Cubic FeRu3Si4 from first principles

FeRu3Si4 was derived from FeSi (Pm-3m) by replacing 75% of the Fe by Ru in an ordered pattern.

We optimised the atoms and lattice with plane-wave r2SCAN in VASP, keeping the symmetry. For comparison we relaxed it with PBEsol (VASP).

Computing times, on virtual CPUs of a shared Intel Xeon server
Method | k-points | One run
r2SCAN (VASP) | 10×10×10 | 3.4 min on 1 CPU
PBEsol (VASP) | 10×10×10 | 2.5 min on 1 CPU
r2SCAN+rVV10 (VASP) | 10×10×10 | 3.3 min on 1 CPU
RPA@r2SCAN (VASP) | n/a | 54 min on 16 CPUs
One run is the wall time to compute the 8-atom cell from scratch, at fixed geometry with those k-points, plus any analysis of its bands, orbitals and charges, which differs between methods. The RPA's time for a cell covers about twenty starts of its program, on the primitive cell and several k-meshes, which count as one run.

The properties listed below are for a state with no moment on Fe. The thermal expansion is from quasi-harmonic theory to first order, for the perfect crystal. Against 74 measured crystals, r2SCAN's mean coefficient was typically 10% off, and one time in ten 30% or more. PBEsol's was no worse, at 9% and 21%. The phonons were computed in supercells, with k-meshes of their own and a smearing of 0.3 eV. The heat capacity is that of harmonic phonons and any free electrons at the static lattice, with the work of expansion. Against 65 measured crystals, the heat capacity in r2SCAN or PBEsol was typically 1.5% off, and one time in ten 5% or more.

The crystal is cubic (Im-3m). Its primitive cell in POSCAR format:
FeRu3Si4
1.0
2.8805 2.8805 2.8805
-2.8805 2.8805 -2.8805
-2.8805 2.8805 2.8805
Si Ru Fe
4 3 1
Direct
0.5 0 0
0.5 0.5 0.5
0 0 0.5
0 0.5 0
0 0 0
0 0.5 0.5
0.5 0 0.5
0.5 0.5 0

At 0 K, r2SCAN finds no imaginary vibration at the zone centre. Its r2SCAN energy of mixing from FeSi and RuSi in the Pm-3m structure is +51 meV/atom. The RPA's numerical error is about 5 meV per atom in a crystal with a clear gap and 15 in one without, or at times three times that, so it doesn't resolve smaller differences. Its formation energies count from magnetic elements whose own energies can be 0.1 to 0.2 eV per atom off. In RPA@r2SCAN (VASP), at the r2SCAN geometry, this crystal's formation energy from the elements is −0.470 eV/atom, and its energy of mixing from FeSi and RuSi in the Pm-3m structure is 34.3 meV/atom.

Formation energy (eV/atom): r2SCAN gives −0.500, PBEsol gives −0.652
Volume per atom (Å³): r2SCAN gives 11.95, PBEsol gives 11.90
Mean linear thermal expansion coefficient at 300 K (10⁻⁶/K): r2SCAN gives 8.41, PBEsol gives 8.52
Heat capacity at constant pressure at 300 K (J/(K·mol of atoms)): r2SCAN gives 22.3, PBEsol gives 22.3

It has no band gap in r2SCAN, and the states at the Fermi level are mainly Ru d and Fe d.